Relaxed structures: HgZn3Se4

The amount of Cd in HgZn3Se4 was varied, by putting it in place of one Zn atom (site 2 of 2) in cells of 64, 32 and 16 atoms. In each cell the atoms and the lattice relaxed.

HgZn3Se4 (Pmn21), relaxed in HISS+SOC:
{"group": "Pmn2_1", "cell": {"a": 8.144, "b": 7.053, "c": 6.695}, "sites": [["Hg", "2a", 0, 0.8344, 0.0001], ["Se", "2a", 0, 0.1855, 0.8634], ["Se", "2a", 0, 0.8383, 0.3929], ["Se", "4b", 0.2383, 0.341, 0.3621], ["Zn", "2a", 0, 0.173, 0.4962], ["Zn", "4b", 0.2496, 0.6649, 0.4947]]}

Cd substituting for Zn (site 2 of 2) in HgZn3Se4 (Pmn21), 4.17% Cd, relaxed in HSE06:
64
Lattice="-8.2338 7.1248 6.7556 -8.2321 -7.1233 -6.7552 -8.2324 -7.1228 6.7551" pbc="T T T"
Hg -12.339 -5.963 -3.37
Zn -8.263 -5.854 -3.352
Se -12.372 -8.46 -2.444
Se -10.212 -4.672 -2.435
Se -6.278 -4.7 -2.448
Zn -14.403 -11.854 0.039
Zn -12.352 -8.36 0.033
Hg -16.464 -8.299 0.008
Zn -14.403 -4.754 -0.004
Zn -10.299 -4.727 0.042
Zn -6.168 -4.729 0.031
Zn -12.334 -1.22 -0.013
Hg -8.237 -1.181 0.005
Zn -4.115 -1.238 0.028
Se -12.349 -5.974 0.713
Se -14.309 -2.429 0.791
Se -16.466 -12.911 0.924
Se -14.307 -9.555 0.94
Se -16.461 -5.792 0.924
Se -8.232 -5.773 0.929
Se -10.4 -2.426 0.936
Se -6.075 -2.43 0.931
Zn -18.527 -9.509 3.41
Zn -14.411 -9.52 3.418
Hg -12.323 -5.984 3.372
Hg -20.581 -5.919 3.386
Zn -16.479 -5.928 3.403
Zn -8.232 -5.882 3.403
Zn -18.558 -2.384 3.416
Cd -14.416 -2.383 3.422
Zn -10.248 -2.384 3.415
Zn -6.182 -2.394 3.41
Hg -12.331 1.219 3.372
Zn -8.234 1.226 3.402
Se -16.474 -8.301 4.099
Se -8.21 -1.151 4.101
Se -16.592 -1.077 4.145
Se -12.342 -8.481 4.308
Se -20.581 -8.435 4.271
Se -18.412 -4.687 4.308
Se -10.191 -4.691 4.307
Se -6.279 -4.689 4.316
Se -12.225 -1.257 4.35
Se -10.169 2.442 4.32
Se -6.272 2.426 4.279
Se -14.504 -4.836 4.361
Hg -8.262 5.967 6.732
Zn -14.401 -4.763 6.826
Zn -18.529 -4.734 6.786
Zn -10.294 -4.734 6.786
Hg -16.481 -1.163 6.804
Zn -12.327 -1.216 6.814
Zn -10.291 2.391 6.797
Se -20.582 -5.967 7.467
Se -12.334 -5.981 7.482
Se -12.35 1.17 7.482
Se -16.479 -5.8 7.686
Se -18.635 -2.439 7.695
Se -14.303 -2.432 7.669
Se -10.383 -2.437 7.694
Se -10.392 4.694 7.692
Zn -18.513 -2.392 10.17
Zn -14.41 -2.385 10.155
Se -16.466 -1.143 10.825

Cd substituting for Zn (site 2 of 2) in HgZn3Se4 (Pmn21), 4.17% Cd, relaxed in PBEsol:
64
Lattice="-8.1413 7.045 6.689 -8.1391 -7.0429 -6.6886 -8.1394 -7.0422 6.6883" pbc="T T T"
Hg -12.198 -5.898 -3.341
Zn -8.171 -5.781 -3.322
Se -12.234 -8.377 -2.414
Se -10.09 -4.613 -2.403
Se -6.215 -4.643 -2.418
Zn -14.24 -11.718 0.04
Zn -12.212 -8.269 0.031
Hg -16.279 -8.206 0.002
Zn -14.24 -4.702 -0.005
Zn -10.182 -4.672 0.044
Zn -6.098 -4.675 0.031
Zn -12.194 -1.208 -0.016
Hg -8.146 -1.168 0
Zn -4.069 -1.226 0.025
Se -12.209 -5.91 0.691
Se -14.141 -2.406 0.785
Se -16.28 -12.755 0.919
Se -14.138 -9.451 0.938
Se -16.275 -5.716 0.919
Se -8.138 -5.697 0.924
Se -10.292 -2.402 0.934
Se -5.999 -2.406 0.928
Hg -12.182 -5.917 3.33
Hg -20.348 -5.846 3.348
Hg -12.191 1.21 3.329
Zn -18.319 -9.402 3.377
Zn -14.249 -9.413 3.386
Zn -16.293 -5.859 3.366
Zn -8.139 -5.812 3.368
Zn -18.35 -2.358 3.382
Cd -14.253 -2.356 3.392
Zn -10.13 -2.359 3.382
Zn -6.113 -2.368 3.375
Zn -8.142 1.215 3.367
Se -16.288 -8.205 4.045
Se -8.116 -1.135 4.048
Se -16.412 -1.057 4.095
Se -20.349 -8.347 4.231
Se -6.209 2.402 4.241
Se -12.202 -8.395 4.27
Se -14.347 -4.785 4.328
Se -18.194 -4.628 4.272
Se -10.068 -4.634 4.27
Se -6.217 -4.631 4.281
Se -12.08 -1.247 4.315
Se -10.045 2.419 4.286
Zn -18.321 -4.679 6.719
Zn -10.178 -4.68 6.719
Zn -12.188 -1.204 6.748
Hg -16.295 -1.15 6.734
Zn -10.176 2.364 6.731
Hg -8.172 5.899 6.658
Zn -14.237 -4.71 6.764
Se -20.351 -5.902 7.378
Se -12.194 -5.916 7.396
Se -12.211 1.155 7.396
Se -16.294 -5.725 7.615
Se -18.434 -2.416 7.627
Se -14.134 -2.409 7.6
Se -10.273 -2.415 7.624
Se -10.284 4.636 7.622
Zn -18.304 -2.365 10.071
Zn -14.248 -2.359 10.055
Se -16.28 -1.126 10.704

Cd substituting for Zn (site 2 of 2) in HgZn3Se4 (Pmn21), 4.17% Cd, relaxed in r2SCAN:
64
Lattice="-8.1938 7.0888 6.7342 -8.1919 -7.0867 -6.7341 -8.1921 -7.0856 6.733" pbc="T T T"
Hg -12.274 -5.938 -3.367
Zn -8.226 -5.812 -3.342
Se -12.315 -8.436 -2.427
Se -6.259 -4.671 -2.431
Se -10.153 -4.638 -2.416
Zn -14.333 -11.79 0.04
Zn -12.292 -8.324 0.032
Zn -14.333 -4.729 -0.007
Zn -10.248 -4.7 0.044
Zn -6.139 -4.703 0.032
Zn -12.274 -1.22 -0.018
Hg -8.199 -1.175 -0.005
Zn -4.095 -1.238 0.026
Se -12.289 -5.948 0.688
Se -14.23 -2.422 0.789
Se -16.386 -12.828 0.929
Se -14.227 -9.511 0.947
Se -16.379 -5.747 0.929
Se -8.192 -5.727 0.934
Se -10.362 -2.418 0.943
Se -6.035 -2.423 0.937
Hg -12.259 -5.954 3.347
Hg -12.27 1.219 3.347
Zn -18.438 -9.46 3.399
Zn -14.341 -9.472 3.409
Zn -16.397 -5.893 3.389
Zn -8.192 -5.846 3.39
Zn -18.471 -2.374 3.406
Cd -14.347 -2.369 3.416
Zn -10.195 -2.374 3.405
Zn -6.152 -2.385 3.398
Zn -8.193 1.226 3.39
Se -16.394 -8.255 4.065
Se -16.523 -1.059 4.117
Se -8.168 -1.14 4.068
Se -12.281 -8.453 4.302
Se -20.48 -8.403 4.261
Se -18.308 -4.656 4.304
Se -10.13 -4.66 4.302
Se -6.262 -4.659 4.312
Se -12.154 -1.258 4.347
Se -10.107 2.436 4.318
Se -6.25 2.418 4.272
Se -14.442 -4.816 4.36
Hg -8.192 -1.169 6.73
Hg -8.227 5.938 6.7
Zn -18.439 -4.707 6.765
Zn -14.33 -4.74 6.808
Zn -10.243 -4.708 6.765
Hg -16.399 -1.158 6.777
Zn -12.265 -1.214 6.793
Zn -10.241 2.38 6.777
Se -12.272 -5.956 7.44
Se -20.483 -5.941 7.421
Se -12.29 1.161 7.44
Se -16.4 -5.755 7.67
Se -18.557 -2.433 7.681
Se -14.221 -2.427 7.652
Se -10.342 -2.431 7.679
Se -10.354 4.663 7.678
Zn -18.423 -2.381 10.139
Zn -14.339 -2.375 10.122
Hg -12.288 1.205 10.1
Se -16.385 -1.132 10.77

Cd substituting for Zn (site 2 of 2) in HgZn3Se4 (Pmn21), 4.17% Cd, relaxed in HISS+SOC:
64
Lattice="-8.1708 7.0685 6.7091 -8.1695 -7.0673 -6.7087 -8.1698 -7.0667 6.7084" pbc="T T T"
Hg -12.246 -5.916 -3.348
Zn -8.199 -5.811 -3.329
Se -12.278 -8.388 -2.429
Se -6.226 -4.667 -2.433
Se -10.138 -4.64 -2.42
Zn -14.294 -11.761 0.038
Zn -12.257 -8.29 0.032
Hg -16.338 -8.235 0.006
Zn -14.294 -4.718 -0.004
Zn -10.22 -4.69 0.041
Zn -6.122 -4.693 0.031
Zn -12.239 -1.206 -0.012
Hg -8.173 -1.172 0.004
Zn -4.084 -1.224 0.027
Se -12.255 -5.924 0.717
Se -14.204 -2.406 0.783
Se -16.341 -12.815 0.916
Se -14.202 -9.476 0.931
Se -16.336 -5.753 0.917
Se -8.17 -5.734 0.922
Se -10.315 -2.402 0.927
Se -6.032 -2.407 0.923
Hg -12.23 -5.936 3.348
Hg -12.238 1.209 3.348
Zn -18.386 -9.435 3.386
Zn -14.301 -9.444 3.394
Hg -20.425 -5.874 3.361
Zn -16.354 -5.885 3.379
Zn -8.169 -5.839 3.38
Zn -18.417 -2.367 3.391
Cd -14.305 -2.365 3.396
Zn -10.17 -2.366 3.39
Zn -6.134 -2.375 3.385
Zn -8.172 1.212 3.378
Se -16.348 -8.239 4.078
Se -16.466 -1.072 4.124
Se -8.148 -1.145 4.081
Se -20.423 -8.364 4.241
Se -6.221 2.402 4.248
Se -12.248 -8.408 4.276
Se -14.39 -4.803 4.329
Se -18.277 -4.655 4.276
Se -10.118 -4.659 4.275
Se -6.227 -4.657 4.284
Se -12.131 -1.242 4.319
Se -10.096 2.418 4.288
Zn -18.387 -4.696 6.739
Zn -10.216 -4.697 6.739
Zn -10.212 2.373 6.748
Hg -8.198 5.92 6.685
Zn -14.292 -4.725 6.778
Hg -16.355 -1.154 6.755
Zn -12.233 -1.202 6.767
Se -20.425 -5.917 7.425
Se -12.241 -5.93 7.439
Se -12.255 1.164 7.438
Se -16.353 -5.761 7.632
Se -18.488 -2.415 7.64
Se -14.199 -2.408 7.615
Se -10.299 -2.413 7.639
Se -10.308 4.661 7.636
Zn -18.373 -2.373 10.099
Zn -14.3 -2.367 10.085
Se -16.341 -1.137 10.76

Cd substituting for Zn (site 2 of 2) in HgZn3Se4 (Pmn21), 8.33% Cd, relaxed in HSE06:
32
Lattice="-0.0017 7.1397 6.771 0.0011 -7.1387 6.77 8.255 -0.0021 -6.7708" pbc="T T T"
Zn 8.247 1.207 -3.363
Se 6.318 2.447 -2.445
Zn 6.189 -4.743 0.039
Hg 8.227 -1.164 -0.029
Zn 6.186 2.396 0.034
Zn 4.15 -1.227 0.064
Hg 8.236 5.966 0.06
Se 4.125 1.166 0.722
Se 2.168 -2.442 0.917
Se 6.101 -2.442 0.947
Se 8.239 1.327 0.935
Se 6.071 4.696 0.94
Hg 4.159 -5.928 3.387
Zn 2.06 -2.408 3.406
Zn 6.178 -2.396 3.424
Hg 4.153 1.158 3.381
Zn 8.219 1.259 3.412
Zn 6.211 4.747 3.419
Cd 2.052 4.75 3.431
Se 0.008 -1.173 4.08
Se 8.135 -1.084 4.166
Se 1.961 -4.72 4.286
Se 4.119 -1.35 4.288
Se 6.274 2.456 4.328
Se 1.967 2.296 4.375
Se 4.242 5.877 4.367
Zn 2.069 -4.758 6.764
Zn 4.141 -1.228 6.76
Zn 2.069 2.366 6.842
Se 4.142 1.147 7.498
Se 2.16 -2.432 7.566
Se 0.006 -5.788 7.7

Cd substituting for Zn (site 2 of 2) in HgZn3Se4 (Pmn21), 8.33% Cd, relaxed in PBEsol:
32
Lattice="-0.0021 7.0594 6.7049 0.0016 -7.0581 6.7036 8.1628 -0.0028 -6.7046" pbc="T T T"
Zn 8.153 1.196 -3.333
Se 6.257 2.424 -2.414
Zn 6.12 -4.689 0.04
Hg 8.132 -1.149 -0.04
Zn 6.117 2.369 0.034
Zn 4.104 -1.216 0.066
Hg 8.143 5.897 0.06
Se 4.079 1.151 0.701
Se 2.152 -2.42 0.915
Se 6.027 -2.42 0.945
Se 8.146 1.321 0.931
Se 5.992 4.637 0.938
Hg 4.113 -5.859 3.347
Hg 4.109 1.146 3.34
Zn 2.038 -2.383 3.372
Zn 6.11 -2.371 3.391
Zn 8.125 1.249 3.377
Cd 2.028 4.695 3.4
Zn 6.141 4.691 3.385
Se 0.008 -1.158 4.023
Se 8.038 -1.066 4.118
Se 1.931 -4.664 4.249
Se 4.073 -1.345 4.249
Se 1.938 2.266 4.342
Se 6.211 2.433 4.294
Se 4.2 5.805 4.334
Zn 2.047 -4.705 6.697
Zn 4.096 -1.216 6.69
Zn 2.046 2.339 6.78
Se 4.097 1.131 7.411
Se 2.142 -2.408 7.493
Se 0.008 -5.71 7.628

Cd substituting for Zn (site 2 of 2) in HgZn3Se4 (Pmn21), 8.33% Cd, relaxed in r2SCAN:
32
Lattice="-0.002 7.1037 6.7509 0.0016 -7.1019 6.7489 8.2166 -0.003 -6.7501" pbc="T T T"
Zn 8.208 1.206 -3.354
Se 6.302 2.44 -2.427
Zn 6.162 -4.718 0.042
Hg 8.182 -1.154 -0.045
Zn 6.157 2.385 0.035
Zn 4.133 -1.227 0.066
Hg 8.198 5.933 0.058
Se 4.106 1.156 0.7
Se 2.171 -2.439 0.922
Se 8.199 1.336 0.942
Se 6.028 4.664 0.947
Se 6.063 -2.437 0.956
Hg 4.142 -5.894 3.365
Zn 2.052 -2.399 3.395
Zn 6.147 -2.386 3.416
Hg 4.139 1.153 3.358
Zn 8.177 1.262 3.402
Cd 2.04 4.727 3.424
Zn 6.182 4.722 3.408
Se 0.01 -1.165 4.043
Se 8.086 -1.068 4.141
Se 1.941 -4.693 4.28
Se 4.098 -1.359 4.28
Se 6.255 2.453 4.327
Se 1.949 2.279 4.375
Se 4.232 5.837 4.367
Zn 2.06 -4.732 6.742
Zn 4.122 -1.228 6.735
Zn 2.06 2.352 6.825
Se 2.157 -2.423 7.543
Se 4.125 1.135 7.456
Se 0.008 -5.741 7.684

Cd substituting for Zn (site 2 of 2) in HgZn3Se4 (Pmn21), 8.33% Cd, relaxed in HISS+SOC:
32
Lattice="-0.0014 7.0841 6.7236 0.001 -7.0831 6.7226 8.1904 -0.0019 -6.7233" pbc="T T T"
Zn 8.182 1.195 -3.339
Se 6.263 2.425 -2.43
Zn 6.141 -4.707 0.038
Hg 8.163 -1.155 -0.03
Zn 6.138 2.377 0.033
Zn 4.117 -1.214 0.064
Hg 8.173 5.919 0.057
Se 4.093 1.159 0.726
Se 2.146 -2.42 0.909
Se 6.059 -2.42 0.938
Se 8.174 1.31 0.927
Se 6.03 4.663 0.932
Hg 4.125 -5.88 3.362
Zn 2.044 -2.387 3.381
Zn 6.129 -2.377 3.398
Hg 4.12 1.149 3.356
Zn 8.155 1.248 3.388
Cd 2.037 4.714 3.405
Zn 6.161 4.711 3.393
Se 0.007 -1.166 4.06
Se 8.071 -1.077 4.144
Se 1.95 -4.686 4.254
Se 4.087 -1.333 4.257
Se 1.956 2.275 4.342
Se 6.22 2.434 4.296
Se 4.21 5.839 4.336
Zn 2.052 -4.723 6.716
Zn 4.11 -1.216 6.713
Zn 2.052 2.346 6.793
Se 2.139 -2.411 7.51
Se 4.11 1.14 7.454
Se 0.006 -5.75 7.645

Cd substituting for Zn (site 2 of 2) in HgZn3Se4 (Pmn21), 16.7% Cd, relaxed in HSE06:
16
Lattice="-0.0011 0.001 6.7964 0.0017 -7.1684 -0.0011 8.3052 -0.002 -0.0013" pbc="T T T"
Zn 2.084 -4.804 0.027
Zn 6.227 -4.758 0.038
Zn 4.186 -1.224 0.031
Hg 8.258 -1.159 0.025
Se 4.168 -6.002 0.732
Se 2.173 -2.445 0.778
Se 8.298 -5.817 0.94
Se 6.121 -2.455 0.956
Hg 4.211 -5.976 3.39
Zn 8.264 -5.929 3.422
Cd 2.067 -2.417 3.426
Zn 6.232 -2.403 3.436
Se 8.197 -1.11 4.155
Se 6.338 -4.694 4.348
Se 1.98 -4.884 4.356
Se 4.256 -1.286 4.361

Cd substituting for Zn (site 2 of 2) in HgZn3Se4 (Pmn21), 16.7% Cd, relaxed in PBEsol:
16
Lattice="-0.001 0.0015 6.7297 0.0022 -7.0867 -0.0016 8.2164 -0.0025 -0.0012" pbc="T T T"
Zn 2.063 -4.749 0.029
Zn 6.161 -4.703 0.038
Zn 4.143 -1.212 0.032
Hg 8.166 -1.143 0.022
Se 4.124 -5.935 0.71
Se 2.155 -2.42 0.769
Se 8.209 -5.737 0.936
Se 6.047 -2.433 0.955
Hg 4.172 -5.906 3.348
Zn 8.173 -5.858 3.385
Cd 2.045 -2.394 3.393
Zn 6.165 -2.378 3.402
Se 8.105 -1.093 4.103
Se 1.954 -4.836 4.32
Se 6.28 -4.635 4.313
Se 4.214 -1.278 4.325

Cd substituting for Zn (site 2 of 2) in HgZn3Se4 (Pmn21), 16.7% Cd, relaxed in r2SCAN:
16
Lattice="-0.001 0.002 6.7763 0.0018 -7.1323 -0.0021 8.2729 -0.0021 -0.0013" pbc="T T T"
Zn 2.076 -4.78 0.026
Zn 6.204 -4.732 0.04
Zn 4.172 -1.224 0.03
Hg 8.219 -1.149 0.02
Se 4.152 -5.975 0.709
Se 2.173 -2.438 0.771
Se 8.265 -5.768 0.947
Se 6.083 -2.45 0.965
Hg 4.206 -5.942 3.366
Zn 8.23 -5.892 3.41
Cd 2.058 -2.409 3.416
Zn 6.206 -2.392 3.428
Se 8.156 -1.097 4.126
Se 6.328 -4.661 4.347
Se 1.965 -4.87 4.352
Se 4.246 -1.289 4.357

Cd substituting for Zn (site 2 of 2) in HgZn3Se4 (Pmn21), 16.7% Cd, relaxed in HISS+SOC:
16
Lattice="-0.0012 0.0012 6.7502 0.0012 -7.1147 -0.0013 8.2372 -0.0014 -0.0015" pbc="T T T"
Zn 2.065 -4.771 0.027
Zn 6.177 -4.724 0.037
Zn 4.153 -1.212 0.03
Hg 8.193 -1.154 0.024
Se 4.133 -5.955 0.736
Se 2.152 -2.425 0.77
Se 8.229 -5.782 0.932
Se 6.076 -2.434 0.946
Hg 4.174 -5.927 3.368
Zn 8.195 -5.886 3.398
Cd 2.051 -2.395 3.402
Zn 6.18 -2.383 3.41
Se 8.128 -1.102 4.135
Se 1.966 -4.848 4.324
Se 6.281 -4.66 4.316
Se 4.223 -1.266 4.329
